Triclinic In2Al5GaO12 from first principles

This crystal was modelled from InGa3O6 (Cm; itself made from Ga2O3 by substitution) by replacing 83.3% of the Ga by Al in an ordered pattern.

How was it computed?
The geometry is from PBE (VASP, 520 eV cutoff). Single-point runs followed with the hybrid HSE06@PBE (GPAW). Values from the machine-learned potential MACE-MPA-0+D3(BJ) follow a separate relaxation.

Computing times, on virtual CPUs of a shared server
Method | k-points | One run
PBE (VASP) | 4×3×4 | not given
HSE06@PBE (GPAW) | 2×2×2 | 2.9 min on 4 CPUs
MACE-MPA-0+D3(BJ) | n/a | under 1 s on 1 CPU
One run is the wall time to compute the 20-atom cell from scratch, at fixed geometry with those k-points, plus any analysis of its bands, orbitals and charges, which differs between methods.

Where are the atoms?
The crystal is triclinic (P1). Its primitive cell in POSCAR format:
In2Al5GaO12
1.0
-6.186 0.0008 -0.0002
1.5468 -1.3814 6.1008
3.0923 5.8754 0.0145
O Al Ga In
12 5 1 2
Direct
0.3576 0.9544 0.2387
0.8639 0.9541 0.2501
0.1279 0.0232 0.7416
0.6213 0.0145 0.7379
0.3898 0.3604 0.5962
0.8821 0.3518 0.5918
0.149 0.67 0.4445
0.6301 0.671 0.4437
0.3803 0.695 0.8937
0.8614 0.6972 0.8931
0.1172 0.3208 0.0783
0.6233 0.3223 0.0811
0.518 0.696 0.6884
0.4405 0.1724 0.7908
0.9348 0.1671 0.79
0.0522 0.8076 0.2011
0.5529 0.8089 0.2009
0.0234 0.6961 0.6979
0.9889 0.3079 0.3223
0.4854 0.3092 0.3177

What is known of its stability?
At 0 K, MACE-MPA-0+D3(BJ) finds no imaginary vibration at the zone centre.

What does the calculation predict?
Property | PBE | HSE06@PBE | MACE-MPA-0+D3(BJ)
Band gap (eV) | 2.84 | 4.56 | n/a
Formation energy (eV/atom) | −2.458 | n/a | −2.675
Volume per atom (Å³) | 11.09 | n/a | 10.86
Bulk modulus (GPa) | n/a | n/a | 164

In PBE the gap is indirect; the valence edge is mainly O p.